Relaxed structures: LuNi4As2

Films of LuNi4As2 with (001) faces were cut to different thicknesses. Each has the bulk's composition, and bare surfaces. Indices refer to the conventional cell of the ordered crystal (P42/mnm). The in-plane lattice was held at the bulk's, and all atoms relaxed.

LuNi4As2 (P42/mnm), relaxed in PBEsol (VASP):
{"group": "P4_2/mnm", "cell": {"a": 7.082, "c": 3.723}, "sites": [["As", "4g", 0.2175, 0.7825, 0], ["Lu", "2b", 0, 0, 0.5], ["Ni", "8i", 0.0894, 0.346, 0]]}

The (001) surface of LuNi4As2 (P42/mnm), 3.7 Å film, relaxed in PBEsol (VASP):
14
Lattice="7.0816 0 0 0 7.0816 0 0 0 14.8613" pbc="T T F"
As 2.074 2.074 6.158
As 5.008 5.008 6.158
Lu 0 0 6.706
Ni 4.122 1.295 6.81
Ni 5.787 2.96 6.81
Ni 1.295 4.122 6.81
Ni 2.96 5.787 6.81
Ni 2.246 0.581 8.051
Ni 0.581 2.246 8.051
Ni 6.501 4.836 8.051
Ni 4.836 6.501 8.051
Lu 3.541 3.541 8.155
As 5.614 1.467 8.703
As 1.467 5.614 8.703

The (001) surface of LuNi4As2 (P42/mnm), 5.6 Å film, relaxed in PBEsol (VASP):
21
Lattice="7.0816 0 0 0 7.0816 0 0 0 16.7227" pbc="T T F"
As 1.973 1.973 6.348
As 5.108 5.108 6.348
Lu 0 0 6.53
Ni 4.119 1.103 6.683
Ni 5.979 2.962 6.683
Ni 1.103 4.119 6.683
Ni 2.962 5.979 6.683
Ni 2.4 0.665 8.361
As 5.596 1.486 8.361
Ni 0.665 2.4 8.361
Lu 3.541 3.541 8.361
Ni 6.416 4.682 8.361
As 1.486 5.596 8.361
Ni 4.682 6.416 8.361
Ni 4.119 1.103 10.039
Ni 5.979 2.962 10.039
Ni 1.103 4.119 10.039
Ni 2.962 5.979 10.039
Lu 0 0 10.192
As 1.973 1.973 10.375
As 5.108 5.108 10.375

The (001) surface of LuNi4As2 (P42/mnm), 7.4 Å film, relaxed in PBEsol (VASP):
28
Lattice="7.0816 0 0 0 7.0816 0 0 0 18.584" pbc="T T F"
As 1.955 1.955 6.326
As 5.126 5.126 6.326
Lu 0 0 6.577
Ni 4.14 1.121 6.682
Ni 5.961 2.942 6.682
Ni 1.121 4.14 6.682
Ni 2.942 5.961 6.682
Lu 3.541 3.541 8.159
Ni 2.426 0.645 8.363
As 5.585 1.497 8.41
Ni 0.645 2.426 8.363
Ni 6.437 4.656 8.363
As 1.497 5.585 8.41
Ni 4.656 6.437 8.363
Ni 4.186 1.115 10.221
As 2.044 2.044 10.174
Ni 5.967 2.896 10.221
Ni 1.115 4.186 10.221
As 5.038 5.038 10.174
Ni 2.896 5.967 10.221
Lu 0 0 10.425
Ni 2.42 0.599 11.902
Ni 0.599 2.42 11.902
Ni 6.483 4.662 11.902
Ni 4.662 6.483 11.902
Lu 3.541 3.541 12.007
As 5.496 1.585 12.258
As 1.585 5.496 12.258

The (001) surface of LuNi4As2 (P42/mnm), 9.3 Å film, relaxed in PBEsol (VASP):
35
Lattice="7.0816 0 0 0 7.0816 0 0 0 20.4453" pbc="T T F"
As 1.96 1.96 6.352
As 5.121 5.121 6.352
Lu 0 0 6.578
Ni 4.135 1.12 6.675
Ni 5.962 2.947 6.675
Ni 1.12 4.135 6.675
Ni 2.947 5.962 6.675
Lu 3.541 3.541 8.215
Ni 2.42 0.647 8.368
As 5.568 1.514 8.392
Ni 0.647 2.42 8.368
Ni 6.435 4.662 8.368
As 1.514 5.568 8.392
Ni 4.662 6.435 8.368
Lu 0 0 10.223
Ni 4.169 1.081 10.223
As 2.026 2.026 10.223
Ni 6 2.913 10.223
Ni 1.081 4.169 10.223
As 5.056 5.056 10.223
Ni 2.913 6 10.223
Ni 2.42 0.647 12.077
As 5.568 1.514 12.053
Ni 0.647 2.42 12.077
Ni 6.435 4.662 12.077
As 1.514 5.568 12.053
Ni 4.662 6.435 12.077
Lu 3.541 3.541 12.231
Ni 4.135 1.12 13.77
Ni 5.962 2.947 13.77
Ni 1.12 4.135 13.77
Ni 2.947 5.962 13.77
Lu 0 0 13.867
As 1.96 1.96 14.093
As 5.121 5.121 14.093
